Monoclinic CuV2S6 from first principles

CuV2S6 was built from MnV2S6 (C2/m) by replacing Mn by Cu.

VASP relaxed the cell in rev-vdW-DF2, with PBE PAW potentials (S, V_sv, Cu), a 500 eV cutoff, Gaussian smearing of 0.1 eV.

Computing times, on virtual CPUs of a shared Intel Xeon server
Method | k-points | One run
rev-vdW-DF2 (VASP) | 9×5×9 | not given
r2SCAN+D3(BJ) (GPAW) | 9×5×9 | 12 min on 8 CPUs
MS0 (VASP) | 9×5×9 | not given
PBEsol+DMFT (w2dynamics) | 12×6×12 | not given
One run is the wall time to compute the 9-atom cell from scratch, at fixed geometry with those k-points, plus any analysis of its bands, orbitals and charges, which differs between methods. DMFT's k-points and times are for primitive cells, which can have fewer atoms, and one run covers its bands and all the iterations of its loop.

In a related crystal, the density of states at E_F still moved on a denser k-mesh. The formation energy's elemental references include the S8 molecule. The density of states is a broadened average over interpolated bands, and can be 20% or more from the value at the Fermi level itself.

{"space_group": "C2/m (No. 12)", "abc_angstrom": [15.169, 3.191, 6.976], "angles": [90, 108.04, 90], "sites": [["S", "4i", 0.1611, 0, 0.0972], ["S", "4i", 0.1789, 0, 0.5844], ["S", "4i", 0.4944, 0, 0.2712], ["V", "4i", 0.6416, 0, 0.3262], ["Cu", "2a", 0, 0, 0]]}

Property | rev-vdW-DF2
Formation energy (eV/atom) | −0.645
Volume per atom (Å³) | 17.84
Density of states at E_F (states/eV per atom) | 0.46

It has no band gap in rev-vdW-DF2, and the states at the Fermi level are mainly S p and V d. Dynamical mean-field theory (PBEsol+DMFT in w2dynamics; U = 9.4 eV and J = 0.98 eV on Cu d; U = 4.9 eV and J = 0.64 eV on V d; a static U of 3 eV on S p) describes the paramagnet at 600 K. Such results depend on U and J, and some true Mott insulators stay metals. The paramagnet is a Fermi liquid. It has a mass enhancement of 1.1 and no large unscreened d moment.